Crystal record: CsRb3Cl8 (Cm)

This crystal was modelled from CsBr2 (C2/m) by replacing 75% of the Cs by Rb in an ordered pattern, then replacing Br by Cl.

Method
PBEsol: plane-wave DFT (our DFT code), gave the structure
HSE06: hybrid DFT (our DFT code), at the PBEsol geometry
PET-OMAD-S: machine-learned potential, relaxed for itself

Computing times, on virtual CPUs of a shared AMD EPYC server
Method | k-points | One run
PBEsol (our DFT code) | 4×3×4 | 50 s on 1 CPU
HSE06 (our DFT code) | 2×2×2 | 42 s on 1 CPU
DSH (our DFT code) | 2×2×2 | 63 s on 1 CPU
PET-OMAD-S | n/a | under 1 s on 1 CPU
One run is the wall time to compute the 12-atom cell from scratch, at fixed geometry with those k-points, plus any analysis of its bands, orbitals and charges, which differs between methods. One run of DSH (our DFT code) leaves out the run for its permittivity.

Properties
Property | Method and value
Band gap (eV) | PBEsol gives 2.43, HSE06 gives 3.34
Formation energy (eV/atom) | PBEsol gives −1.406, PET-OMAD-S gives −1.388
Volume per atom (Å³) | PBEsol gives 35.28, PET-OMAD-S gives 35.05
Bulk modulus (GPa) | PBEsol gives 13, PET-OMAD-S gives 14
Mean electronic permittivity | PBEsol gives 3.19

In PBEsol the gap is nearly direct; the valence edge is mainly Cl p; the conduction edge is mainly Cl p. The hybrid DSH in our DFT code disagrees on the band gap, giving 4.95 eV. OptPBE-vdW in the program VASP has no result, as its relaxation didn't settle in 14 steps. r2SCAN in our DFT code has no result, as its relaxation didn't settle in 14 steps.

Stability
At 0 K, PBEsol finds a vibration that is very soft or unstable.

Structure
The crystal is monoclinic (Cm). Its primitive cell in extended XYZ format, in Å:
12
Lattice="0 6.192 0 8.4939 0 0.1283 -4.1709 -3.096 -8.1127" pbc="T T T"
Cl 5.789 3.096 -2.531
Cl 1.524 0 -2.446
Cl 2.85 3.096 -5.384
Cl -1.564 0 -5.445
Cl 7.756 3.096 -0.729
Cl 3.447 0 -0.686
Cl 0.875 3.096 -7.283
Cl -3.372 0 -7.4
Rb -2.475 3.096 -5.898
Rb 2.574 3.096 -2.166
Rb 6.768 0 -2.084
Cs 1.766 0 -5.855